Relaxed structures: SrNi2Ag3

Biaxial strain was applied to SrNi2Ag3 in the (0001) plane. Positive strain is tensile. Indices refer to the conventional cell of the ordered crystal (P6/mmm). The atoms and the rest of the lattice relaxed, so that the only stress is the imposed one.

SrNi2Ag3 (P6/mmm), -1% biaxial strain in the (0001) plane, relaxed in PBEsol (VASP):
{"group": "P6/mmm", "cell": {"a": 5.398, "c": 4.212}, "sites": [["Ag", "3g", 0, 0.5, 0.5], ["Ni", "2c", "1/3", "2/3", 0], ["Sr", "1a", 0, 0, 0]]}

SrNi2Ag3 (P6/mmm), -0.5% biaxial strain in the (0001) plane, relaxed in PBEsol (VASP):
{"group": "P6/mmm", "cell": {"a": 5.425, "c": 4.197}, "sites": [["Ag", "3g", 0, 0.5, 0.5], ["Ni", "2c", "1/3", "2/3", 0], ["Sr", "1a", 0, 0, 0]]}

SrNi2Ag3 (P6/mmm), +0.5% biaxial strain in the (0001) plane, relaxed in PBEsol (VASP):
{"group": "P6/mmm", "cell": {"a": 5.479, "c": 4.164}, "sites": [["Ag", "3g", 0, 0.5, 0.5], ["Ni", "2c", "1/3", "2/3", 0], ["Sr", "1a", 0, 0, 0]]}

SrNi2Ag3 (P6/mmm), +1% biaxial strain in the (0001) plane, relaxed in PBEsol (VASP):
{"group": "P6/mmm", "cell": {"a": 5.507, "c": 4.148}, "sites": [["Ag", "3g", 0, 0.5, 0.5], ["Ni", "2c", "1/3", "2/3", 0], ["Sr", "1a", 0, 0, 0]]}

SrNi2Ag3 (P6/mmm), +1% biaxial strain in the (0001) plane, other dimensions held, relaxed in PBEsol (VASP):
{"group": "P6/mmm", "cell": {"a": 5.507, "c": 4.181}, "sites": [["Ag", "3g", 0, 0.5, 0.5], ["Ni", "2c", "1/3", "2/3", 0], ["Sr", "1a", 0, 0, 0]]}
